Relaxed structures: MoS2

The amount of Re in a sheet of MoS2 was varied, by putting it in place of one Mo atom in cells of 36, 21 and 12 atoms. In each cell the atoms and the in-plane lattice relaxed.

Re substituting for Mo in a sheet of MoS2, 8.33% Re, relaxed in PBEsol (GPAW):
36
Lattice="9.458 5.4606 0 -9.458 5.4606 0 0 0 16.1259" pbc="T T F"
S -1.562 0.902 6.527
S 1.562 0.902 6.527
S -6.297 3.636 6.51
S -3.149 3.639 6.513
S 0 3.65 6.51
S 3.149 3.639 6.513
S 6.297 3.636 6.51
S -4.732 6.368 6.513
S -1.577 6.375 6.513
S 1.577 6.375 6.513
S 4.732 6.368 6.513
S 0 9.118 6.527
Re 0 0 8.063
Mo -4.724 2.727 8.063
Mo -1.569 2.737 8.063
Mo 1.569 2.737 8.063
Mo 4.724 2.727 8.063
Mo -6.303 5.451 8.063
Mo -3.153 5.461 8.063
Mo 0 5.467 8.063
Mo 3.153 5.461 8.063
Mo 6.303 5.451 8.063
Mo -1.585 8.194 8.063
Mo 1.585 8.194 8.063
S -1.562 0.902 9.599
S 1.562 0.902 9.599
S -6.297 3.636 9.617
S -3.149 3.639 9.613
S 0 3.65 9.617
S 3.149 3.639 9.613
S 6.297 3.636 9.617
S -4.732 6.368 9.613
S -1.577 6.375 9.613
S 1.577 6.375 9.613
S 4.732 6.368 9.613
S 0 9.118 9.599

Re substituting for Mo in a sheet of MoS2, 14.3% Re, spin-polarized, relaxed in PBEsol (GPAW):
21
Lattice="7.8564 2.7215 0 -6.2851 5.4431 0 0 0 16.1259" pbc="T T F"
S 1.558 0.894 6.514
S -3.139 3.619 6.502
S 0.007 3.637 6.502
S 3.143 3.629 6.506
S 6.303 3.623 6.514
S -1.582 6.352 6.502
S 1.567 6.369 6.514
Re 0 0 8.063
Mo -1.559 2.73 8.063
Mo 1.568 2.725 8.063
Mo 4.713 2.717 8.063
Mo -3.141 5.428 8.063
Mo -0.014 5.449 8.063
Mo 3.147 5.444 8.063
S 1.558 0.894 9.613
S -3.139 3.619 9.624
S 0.007 3.637 9.624
S 3.143 3.629 9.62
S 6.303 3.623 9.613
S -1.582 6.352 9.624
S 1.567 6.369 9.613

Re substituting for Mo in a sheet of MoS2, 25% Re, relaxed in PBEsol (GPAW):
12
Lattice="6.2696 0 0 -3.1348 5.4296 0 0 0 16.1259" pbc="T T F"
S 1.562 0.902 6.505
S 4.708 0.902 6.505
S 0 3.62 6.493
S 3.135 3.626 6.505
Re 0 0 8.063
Mo -1.548 2.726 8.063
Mo 1.548 2.726 8.063
Mo 0 5.407 8.063
S 1.562 0.902 9.621
S 4.708 0.902 9.621
S 0 3.62 9.634
S 3.135 3.626 9.621
